Relaxed structures: PdNi3GeSi

Hydrostatic pressure was applied to PdNi3GeSi. The atoms and the lattice relaxed at each pressure.

PdNi3GeSi (Pmma), unstable to distortion according to a learned potential, relaxed in r2SCAN (VASP):
{"group": "Pmma", "cell": {"a": 4.948, "b": 3.656, "c": 8.115}, "sites": [["Ge", "2f", 0.25, 0.5, 0.3793], ["Ni", "2b", 0, 0.5, 0], ["Ni", "2c", 0, 0, 0.5], ["Ni", "2e", 0.25, 0, 0.193], ["Pd", "2f", 0.25, 0.5, 0.7102], ["Si", "2e", 0.25, 0, 0.9052]]}

PdNi3GeSi (Pmma), at 1.5 GPa, relaxed in PBE (VASP):
{"group": "Pmma", "cell": {"a": 4.994, "b": 3.691, "c": 8.14}, "sites": [["Ge", "2f", 0.25, 0.5, 0.378], ["Ni", "2b", 0, 0.5, 0], ["Ni", "2c", 0, 0, 0.5], ["Ni", "2e", 0.25, 0, 0.1915], ["Pd", "2f", 0.25, 0.5, 0.7093], ["Si", "2e", 0.25, 0, 0.903]]}

PdNi3GeSi (Pmma), at 1.5 GPa, relaxed in r2SCAN (VASP):
{"group": "Pmma", "cell": {"a": 4.936, "b": 3.65, "c": 8.085}, "sites": [["Ge", "2f", 0.25, 0.5, 0.3789], ["Ni", "2b", 0, 0.5, 0], ["Ni", "2c", 0, 0, 0.5], ["Ni", "2e", 0.25, 0, 0.1929], ["Pd", "2f", 0.25, 0.5, 0.7097], ["Si", "2e", 0.25, 0, 0.9049]]}

PdNi3GeSi (Pmma), at 3 GPa, relaxed in PBE (VASP):
{"group": "Pmma", "cell": {"a": 4.98, "b": 3.685, "c": 8.108}, "sites": [["Ge", "2f", 0.25, 0.5, 0.3777], ["Ni", "2b", 0, 0.5, 0], ["Ni", "2c", 0, 0, 0.5], ["Ni", "2e", 0.25, 0, 0.1916], ["Pd", "2f", 0.25, 0.5, 0.7089], ["Si", "2e", 0.25, 0, 0.9027]]}

PdNi3GeSi (Pmma), at 3 GPa, relaxed in r2SCAN (VASP):
{"group": "Pmma", "cell": {"a": 4.924, "b": 3.645, "c": 8.056}, "sites": [["Ge", "2f", 0.25, 0.5, 0.3785], ["Ni", "2b", 0, 0.5, 0], ["Ni", "2c", 0, 0, 0.5], ["Ni", "2e", 0.25, 0, 0.1928], ["Pd", "2f", 0.25, 0.5, 0.7093], ["Si", "2e", 0.25, 0, 0.9045]]}

PdNi3GeSi (Pmma), at 4.5 GPa, relaxed in PBE (VASP):
{"group": "Pmma", "cell": {"a": 4.967, "b": 3.679, "c": 8.078}, "sites": [["Ge", "2f", 0.25, 0.5, 0.3775], ["Ni", "2b", 0, 0.5, 0], ["Ni", "2c", 0, 0, 0.5], ["Ni", "2e", 0.25, 0, 0.1916], ["Pd", "2f", 0.25, 0.5, 0.7085], ["Si", "2e", 0.25, 0, 0.9023]]}

PdNi3GeSi (Pmma), at 4.5 GPa, relaxed in r2SCAN (VASP):
{"group": "Pmma", "cell": {"a": 4.913, "b": 3.64, "c": 8.027}, "sites": [["Ge", "2f", 0.25, 0.5, 0.3783], ["Ni", "2b", 0, 0.5, 0], ["Ni", "2c", 0, 0, 0.5], ["Ni", "2e", 0.25, 0, 0.1928], ["Pd", "2f", 0.25, 0.5, 0.709], ["Si", "2e", 0.25, 0, 0.9042]]}

PdNi3GeSi (Pmma), at 6 GPa, relaxed in PBE (VASP):
{"group": "Pmma", "cell": {"a": 4.955, "b": 3.674, "c": 8.048}, "sites": [["Ge", "2f", 0.25, 0.5, 0.3772], ["Ni", "2b", 0, 0.5, 0], ["Ni", "2c", 0, 0, 0.5], ["Ni", "2e", 0.25, 0, 0.1916], ["Pd", "2f", 0.25, 0.5, 0.7082], ["Si", "2e", 0.25, 0, 0.902]]}

PdNi3GeSi (Pmma), at 6 GPa, relaxed in r2SCAN (VASP):
{"group": "Pmma", "cell": {"a": 4.901, "b": 3.635, "c": 8.001}, "sites": [["Ge", "2f", 0.25, 0.5, 0.378], ["Ni", "2b", 0, 0.5, 0], ["Ni", "2c", 0, 0, 0.5], ["Ni", "2e", 0.25, 0, 0.1928], ["Pd", "2f", 0.25, 0.5, 0.7086], ["Si", "2e", 0.25, 0, 0.904]]}
